Relaxed structures: Mn6GeGa

In Mn6GeGa, a fraction x of the Mn atoms was replaced by Fe. Every composition used one cell of 8 atoms with 6 of these sites, and the atoms and the lattice relaxed.

Mn6GeGa (Amm2), spin-polarized, relaxed in PBEsol:
{"group": "Amm2", "cell": {"a": 4.094, "b": 5.295, "c": 8.559}, "sites": [["Ga", "2b", 0.5, 0, 0.2171], ["Ge", "2a", 0, 0, 0.5404], ["Mn", "2a", 0, 0, 0.0214], ["Mn", "2b", 0.5, 0, 0.7378], ["Mn", "4d", 0, 0.2478, 0.7866], ["Mn", "4e", 0.5, 0.2485, 0.9712]]}

Mn5FeGeGa (Amm2), spin-polarized, relaxed in HSE06 (doubtful):
{"group": "Amm2", "cell": {"a": 4.589, "b": 5.746, "c": 9.617}, "sites": [["Fe", "2a", 0, 0, 0.0383], ["Ga", "2b", 0.5, 0, 0.2145], ["Ge", "2a", 0, 0, 0.5454], ["Mn", "2b", 0.5, 0, 0.7159], ["Mn", "4d", 0, 0.2449, 0.2904], ["Mn", "4e", 0.5, 0.247, 0.9687]]}

Mn2Fe4GeGa (Amm2), spin-polarized, relaxed in HSE06 (doubtful):
{"group": "Amm2", "cell": {"a": 4.483, "b": 5.295, "c": 9.451}, "sites": [["Fe", "4d", 0, 0.2492, 0.8085], ["Fe", "4e", 0.5, 0.2487, 0.9496], ["Ga", "2b", 0.5, 0, 0.209], ["Ge", "2a", 0, 0, 0.5491], ["Mn", "2a", 0, 0, 0.0553], ["Mn", "2b", 0.5, 0, 0.7027]]}

MnFe5GeGa (Amm2), spin-polarized, relaxed in HSE06 (doubtful):
{"group": "Amm2", "cell": {"a": 4.439, "b": 5.268, "c": 9.258}, "sites": [["Fe", "2a", 0, 0, 0.0454], ["Fe", "4d", 0, 0.2477, 0.3031], ["Fe", "4e", 0.5, 0.2442, 0.9581], ["Ga", "2b", 0.5, 0, 0.2099], ["Ge", "2a", 0, 0, 0.5474], ["Mn", "2b", 0.5, 0, 0.7071]]}

Fe6GeGa (P-6m2), spin-polarized, relaxed in PBEsol:
{"group": "P-6m2", "cell": {"a": 5.076, "c": 4.125}, "sites": [["Fe", "3j", 0.3447, 0.1724, 0], ["Fe", "3k", 0.5055, 0.011, 0.5], ["Ga", "1b", 0, 0, 0.5], ["Ge", "1c", "1/3", "2/3", 0]]}

Fe6GeGa (P-6m2), spin-polarized, relaxed in HSE06 (doubtful):
{"group": "P-6m2", "cell": {"a": 5.241, "c": 4.41}, "sites": [["Fe", "3j", 0.3416, 0.1708, 0], ["Fe", "3k", 0.5048, 0.0096, 0.5], ["Ga", "1b", 0, 0, 0.5], ["Ge", "1c", "1/3", "2/3", 0]]}
